Relaxed structures: KYS2

Films of KYS2 with (11-20) faces were cut to different thicknesses. Each has the bulk's composition, and bare surfaces. The in-plane lattice was held at the bulk's, and all atoms relaxed.

KYS2 (R-3m), relaxed in r2SCAN+D3(BJ):
{"group": "R-3m", "cell": {"a": 4.02, "c": 21.774}, "sites": [["K", "3b", 0, 0, 0.5], ["S", "6c", 0, 0, 0.2651], ["Y", "3a", 0, 0, 0]]}

The (11-20) surface of KYS2 (R-3m), 4.1 Å film, relaxed in r2SCAN:
8
Lattice="7.6772 -0.0092 0 -2.1213 6.6738 0 0 0 15.0263" pbc="T T F"
K 3.839 -0.005 6.337
S 1.018 1.934 6.425
S 4.538 4.73 6.425
Y -1.061 3.337 7.227
Y 0 0 7.799
S 5.599 1.393 8.601
S -0.043 5.271 8.601
K 2.778 3.332 8.69

The (11-20) surface of KYS2 (R-3m), 4.1 Å film, relaxed in r2SCAN+D3(BJ):
8
Lattice="7.6203 -0.0132 0 -2.1091 6.6355 0 0 0 15.0263" pbc="T T F"
K 3.81 -0.007 6.319
S 1.021 1.918 6.418
S 4.49 4.704 6.418
Y -1.055 3.318 7.218
Y 0 0 7.809
S 5.544 1.386 8.608
S -0.033 5.236 8.608
K 2.756 3.311 8.708

The (11-20) surface of KYS2 (R-3m), 6.1 Å film, relaxed in r2SCAN:
12
Lattice="7.6772 -0.0092 0 -2.1213 6.6738 0 0 0 17.0526" pbc="T T F"
K 3.839 -0.005 6.276
S 0.916 1.686 6.49
S 4.64 4.978 6.49
Y -1.061 3.337 6.775
Y 0 0 8.526
S 5.46 1.684 8.526
K 2.778 3.332 8.526
S 0.095 4.981 8.526
Y -1.061 3.337 10.277
S 0.916 1.686 10.563
S 4.64 4.978 10.563
K 3.839 -0.005 10.776

The (11-20) surface of KYS2 (R-3m), 6.1 Å film, relaxed in r2SCAN+D3(BJ):
12
Lattice="7.6203 -0.0132 0 -2.1091 6.6355 0 0 0 17.0526" pbc="T T F"
K 3.81 -0.007 6.271
S 0.922 1.673 6.487
S 4.589 4.949 6.487
Y -1.055 3.318 6.773
Y 0 0 8.526
S 5.411 1.669 8.526
K 2.756 3.311 8.526
S 0.101 4.953 8.526
Y -1.055 3.318 10.28
S 0.922 1.673 10.566
S 4.589 4.949 10.566
K 3.81 -0.007 10.782

The (11-20) surface of KYS2 (R-3m), 8.1 Å film, relaxed in r2SCAN:
16
Lattice="7.6772 -0.0092 0 -2.1213 6.6738 0 0 0 19.0789" pbc="T T F"
K 3.839 -0.005 6.333
S 0.929 1.71 6.443
S 4.627 4.955 6.443
Y -1.061 3.337 6.933
Y 0 0 8.273
K 2.778 3.332 8.388
S 5.512 1.686 8.6
S 0.044 4.978 8.6
S 1.104 1.641 10.479
S 4.452 5.023 10.479
K 3.839 -0.005 10.691
Y -1.061 3.337 10.806
Y 0 0 12.146
S 5.688 1.618 12.636
S -0.132 5.047 12.636
K 2.778 3.332 12.746

The (11-20) surface of KYS2 (R-3m), 8.1 Å film, relaxed in r2SCAN+D3(BJ):
16
Lattice="7.6203 -0.0132 0 -2.1091 6.6355 0 0 0 19.0789" pbc="T T F"
K 3.81 -0.007 6.336
S 0.934 1.696 6.445
S 4.577 4.926 6.445
Y -1.055 3.318 6.927
Y 0 0 8.283
K 2.756 3.311 8.396
S 5.461 1.675 8.603
S 0.05 4.947 8.603
S 1.104 1.629 10.476
S 4.407 4.993 10.476
K 3.81 -0.007 10.683
Y -1.055 3.318 10.796
Y 0 0 12.151
S 5.632 1.609 12.634
S -0.121 5.014 12.634
K 2.756 3.311 12.743

The (11-20) surface of KYS2 (R-3m), 10.1 Å film, relaxed in r2SCAN:
20
Lattice="7.6772 -0.0092 0 -2.1213 6.6738 0 0 0 21.1052" pbc="T T F"
K 3.839 -0.005 6.296
S 0.936 1.696 6.481
S 4.62 4.968 6.481
Y -1.061 3.337 6.839
Y 0 0 8.408
K 2.778 3.332 8.465
S 5.497 1.717 8.554
S 0.059 4.947 8.554
K 3.839 -0.005 10.553
S 1.017 1.556 10.553
Y -1.061 3.337 10.553
S 4.539 5.109 10.553
S 5.497 1.717 12.551
K 2.778 3.332 12.64
S 0.059 4.947 12.551
Y 0 0 12.697
Y -1.061 3.337 14.266
S 0.936 1.696 14.624
S 4.62 4.968 14.624
K 3.839 -0.005 14.81

The (11-20) surface of KYS2 (R-3m), 10.1 Å film, relaxed in r2SCAN+D3(BJ):
20
Lattice="7.6203 -0.0132 0 -2.1091 6.6355 0 0 0 21.1052" pbc="T T F"
K 3.81 -0.007 6.306
S 0.942 1.684 6.487
S 4.569 4.938 6.487
Y -1.055 3.318 6.841
Y 0 0 8.416
K 2.756 3.311 8.483
S 5.447 1.703 8.56
S 0.064 4.919 8.56
K 3.81 -0.007 10.553
S 1.021 1.546 10.553
Y -1.055 3.318 10.553
S 4.49 5.076 10.553
S 5.447 1.703 12.545
S 0.064 4.919 12.545
K 2.756 3.311 12.623
Y 0 0 12.689
Y -1.055 3.318 14.264
S 0.942 1.684 14.618
S 4.569 4.938 14.618
K 3.81 -0.007 14.799
